Relaxed structures: ZrNiSi2

Films of ZrNiSi2 were cut with (001) or (100) faces. Each has the bulk's composition, and bare surfaces. Indices refer to the conventional cell of the ordered crystal (Cmcm). The in-plane lattice was held at the bulk's, and all atoms relaxed.

The (001) surface of ZrNiSi2 (Cmcm), 13.4 Å film, relaxed in r2SCAN:
28
Lattice="3.697 0 0 -1.8485 8.2313 0 0 0 24.4505" pbc="T T F"
Si 1.849 0.526 6.326
Ni 1.849 2.866 6.522
Si 0 4.205 6.489
Zr 1.849 6.475 6.703
Zr 0 1.568 8.332
Si 1.849 4.099 8.407
Si 0 7.625 8.368
Ni 0 5.431 8.496
Si 1.849 0.672 10.296
Ni 1.849 2.838 10.307
Si 0 4.151 10.347
Zr 1.849 6.681 10.334
Zr 0 1.607 12.225
Si 1.849 4.111 12.225
Ni 0 5.435 12.225
Si 0 7.615 12.225
Ni 1.849 2.838 14.143
Si 0 4.151 14.104
Zr 1.849 6.681 14.116
Si 1.849 0.672 14.154
Si 1.849 4.099 16.044
Ni 0 5.431 15.955
Zr 0 1.568 16.118
Si 0 7.625 16.082
Zr 1.849 6.475 17.748
Ni 1.849 2.866 17.929
Si 0 4.205 17.961
Si 1.849 0.526 18.125

The (001) surface of ZrNiSi2 (Cmcm), 13.4 Å film, relaxed in PBEsol:
28
Lattice="3.6684 0 0 -1.8342 8.1907 0 0 0 24.4505" pbc="T T F"
Si 1.834 0.523 6.318
Ni 1.834 2.843 6.51
Si 0 4.195 6.473
Zr 1.834 6.445 6.707
Zr 0 1.574 8.342
Si 1.834 4.066 8.4
Si 0 7.594 8.366
Ni 0 5.405 8.488
Si 1.834 0.663 10.297
Ni 1.834 2.821 10.307
Si 0 4.14 10.343
Zr 1.834 6.636 10.333
Zr 0 1.61 12.225
Si 1.834 4.08 12.225
Ni 0 5.409 12.225
Si 0 7.579 12.225
Ni 1.834 2.821 14.144
Si 0 4.14 14.108
Zr 1.834 6.636 14.117
Si 1.834 0.663 14.153
Ni 0 5.405 15.963
Zr 0 1.574 16.109
Si 1.834 4.066 16.051
Si 0 7.594 16.084
Zr 1.834 6.445 17.743
Ni 1.834 2.843 17.941
Si 0 4.195 17.978
Si 1.834 0.523 18.132

The (100) surface of ZrNiSi2 (Cmcm), 9.2 Å film, relaxed in r2SCAN:
40
Lattice="16.4626 0 0 0 3.8186 0 0 0 20.3444" pbc="T T F"
Si 0.693 0.955 6.299
Si 12.298 0.955 6.314
Si 4.165 2.864 6.314
Si 15.77 2.864 6.299
Ni 2.965 0.955 6.454
Ni 13.498 2.864 6.454
Zr 6.223 0.955 6.664
Zr 10.239 2.864 6.664
Si 8.893 0.955 8.187
Si 7.569 2.864 8.187
Zr 14.895 0.955 8.304
Zr 1.568 2.864 8.304
Si 4.081 0.955 8.359
Ni 11.089 0.955 8.394
Ni 5.373 2.864 8.394
Si 12.382 2.864 8.359
Si 0.633 0.955 10.172
Ni 2.785 0.955 10.172
Zr 6.748 0.955 10.172
Si 12.433 0.955 10.172
Si 4.029 2.864 10.172
Zr 9.714 2.864 10.172
Ni 13.678 2.864 10.172
Si 15.83 2.864 10.172
Si 4.081 0.955 11.985
Ni 11.089 0.955 11.951
Zr 14.895 0.955 12.04
Zr 1.568 2.864 12.04
Ni 5.373 2.864 11.951
Si 12.382 2.864 11.985
Si 8.893 0.955 12.158
Si 7.569 2.864 12.158
Zr 6.223 0.955 13.68
Zr 10.239 2.864 13.68
Ni 2.965 0.955 13.89
Ni 13.498 2.864 13.89
Si 0.693 0.955 14.045
Si 12.298 0.955 14.03
Si 4.165 2.864 14.03
Si 15.77 2.864 14.045

The (100) surface of ZrNiSi2 (Cmcm), 9.2 Å film, relaxed in PBEsol:
40
Lattice="16.3814 0 0 0 3.8198 0 0 0 20.3444" pbc="T T F"
Si 0.693 0.955 6.344
Si 12.226 0.955 6.329
Si 4.155 2.865 6.329
Si 15.688 2.865 6.344
Ni 2.955 0.955 6.461
Ni 13.427 2.865 6.461
Zr 6.21 0.955 6.692
Zr 10.171 2.865 6.692
Si 8.847 0.955 8.212
Si 7.535 2.865 8.212
Zr 14.807 0.955 8.322
Zr 1.575 2.865 8.322
Si 4.065 0.955 8.363
Ni 11.035 0.955 8.405
Ni 5.347 2.865 8.405
Si 12.316 2.865 8.363
Si 0.624 0.955 10.172
Ni 2.768 0.955 10.172
Zr 6.701 0.955 10.172
Si 12.386 0.955 10.172
Si 3.995 2.865 10.172
Zr 9.681 2.865 10.172
Ni 13.613 2.865 10.172
Si 15.757 2.865 10.172
Ni 11.035 0.955 11.939
Ni 5.347 2.865 11.939
Si 4.065 0.955 11.981
Zr 14.807 0.955 12.022
Zr 1.575 2.865 12.022
Si 12.316 2.865 11.981
Si 8.847 0.955 12.133
Si 7.535 2.865 12.133
Zr 6.21 0.955 13.653
Zr 10.171 2.865 13.653
Ni 2.955 0.955 13.884
Ni 13.427 2.865 13.884
Si 0.693 0.955 14.001
Si 12.226 0.955 14.016
Si 4.155 2.865 14.016
Si 15.688 2.865 14.001
